Relaxed structures: Nb6CP5

Hydrostatic pressure was applied to Nb6CP5. The atoms and the lattice relaxed at each pressure.

Nb6CP5 (P2/m), at 3 GPa, relaxed in PBEsol (VASP):
{"group": "P2/m", "cell": {"a": 6.077, "b": 3.391, "c": 8.682, "beta": 90.94}, "sites": [["C", "1f", 0, 0.5, 0.5], ["Nb", "1b", 0, 0.5, 0], ["Nb", "1d", 0.5, 0, 0], ["Nb", "2m", 0.1301, 0, 0.3619], ["Nb", "2n", 0.2862, 0.5, 0.648], ["P", "1g", 0.5, 0, 0.5], ["P", "2m", 0.1691, 0, 0.8341], ["P", "2n", 0.3384, 0.5, 0.185]]}

Nb6CP5 (P2/m), at 6 GPa, relaxed in PBEsol (VASP):
{"group": "P2/m", "cell": {"a": 6.05, "b": 3.374, "c": 8.639, "beta": 90.99}, "sites": [["C", "1f", 0, 0.5, 0.5], ["Nb", "1b", 0, 0.5, 0], ["Nb", "1d", 0.5, 0, 0], ["Nb", "2m", 0.1305, 0, 0.3614], ["Nb", "2n", 0.2871, 0.5, 0.6485], ["P", "1g", 0.5, 0, 0.5], ["P", "2m", 0.1692, 0, 0.8344], ["P", "2n", 0.3385, 0.5, 0.1853]]}

Nb6CP5 (P2/m), at 9 GPa, relaxed in PBEsol (VASP):
{"group": "P2/m", "cell": {"a": 6.025, "b": 3.358, "c": 8.597, "beta": 91.03}, "sites": [["C", "1f", 0, 0.5, 0.5], ["Nb", "1b", 0, 0.5, 0], ["Nb", "1d", 0.5, 0, 0], ["Nb", "2m", 0.1308, 0, 0.3611], ["Nb", "2n", 0.2879, 0.5, 0.6489], ["P", "1g", 0.5, 0, 0.5], ["P", "2m", 0.1692, 0, 0.8346], ["P", "2n", 0.3386, 0.5, 0.1854]]}
